Relaxed structures: Hg2MgTe3

One point defect at a time was put into Hg2MgTe3: Hg-on-Mg antisite; Te vacancy (next to 4 Hg); O interstitial. The perfect cell has 24 atoms. Its lattice was held, and the atoms relaxed.

A neutral Hg-on-Mg antisite in Hg2MgTe3 (P3m1), 24-atom cell, relaxed in PBEsol (VASP):
{"group": "P3m1", "cell": {"a": 9.207, "c": 11.184}, "sites": [["Hg", "1a", 0, 0, 0.3322], ["Hg", "1b", "1/3", "2/3", 0.9991], ["Hg", "1c", "2/3", "1/3", 0.6689], ["Hg", "3d", 0.1658, 0.3317, 0.6676], ["Hg", "3d", 0.5002, 0.0003, 0.3327], ["Mg", "3d", 0.3322, 0.1661, 0.0025], ["Te", "1a", 0, 0, 0.0788], ["Te", "1b", "1/3", "2/3", 0.7478], ["Te", "1c", "2/3", "1/3", 0.4177], ["Te", "3d", 0.1666, 0.3332, 0.4161], ["Te", "3d", 0.3333, 0.1666, 0.7527], ["Te", "3d", 0.5012, 0.0025, 0.0803]]}

A neutral Te vacancy (next to 4 Hg) in Hg2MgTe3 (P3m1), 24-atom cell, relaxed in PBEsol (VASP):
23
Lattice="9.2068 0 0 -4.6034 7.9733 0 0 0 11.1837" pbc="T T T"
Mg 4.463 0.075 0.027
Mg 8.979 0.246 0.026
Mg 6.833 4.022 0.046
Mg 1.97 4.051 0.026
Te 4.393 2.771 0.805
Te -2.51 6.761 0.805
Te 2.143 6.73 0.857
Te -0.188 2.76 1.132
Hg 4.937 2.953 3.559
Hg -2.396 6.198 3.559
Hg 1.76 6.951 3.699
Te 7.094 1.515 4.498
Te -0.072 5.049 4.498
Te 4.312 5.478 4.594
Hg 3.047 0.892 4.869
Hg 6.68 1.47 7.232
Hg -0.24 5.431 7.232
Hg 4.56 5.335 7.398
Hg 2.09 1.445 7.982
Te 8.95 0.047 8.368
Te 4.483 0.063 8.363
Te 6.799 4.042 8.412
Te 2.127 4.177 8.368

A neutral O interstitial in Hg2MgTe3 (P3m1), 24-atom cell, relaxed in PBEsol (VASP):
25
Lattice="9.2068 0 0 -4.6034 7.9733 0 0 0 11.1837" pbc="T T T"
Mg -1.931 3.965 0.07
Mg 4.639 7.664 0.053
O 3.346 6.257 0.311
Te 0.365 2.49 0.657
Te 4.875 2.813 0.948
Te -2.082 6.639 0.936
Te 1.488 6.529 1.123
Hg 0.073 2.754 3.402
Hg 4.653 2.678 3.795
Hg -2.227 6.735 3.797
Hg 2.14 6.798 3.888
Te 4.564 5.434 4.504
Te 2.303 1.433 4.639
Te 7.033 1.486 4.672
Te -0.043 5.261 4.762
Hg 4.553 5.479 7.281
Hg 2.376 1.412 7.452
Hg 7.083 1.5 7.498
Hg -0.035 5.29 7.61
Te 4.721 0.078 8.251
Te 0.101 0.065 8.429
Te 2.375 4.073 8.394
Te 6.815 4.106 8.475
Mg 4.429 0.372 10.971
Mg 2.837 4.37 11.133
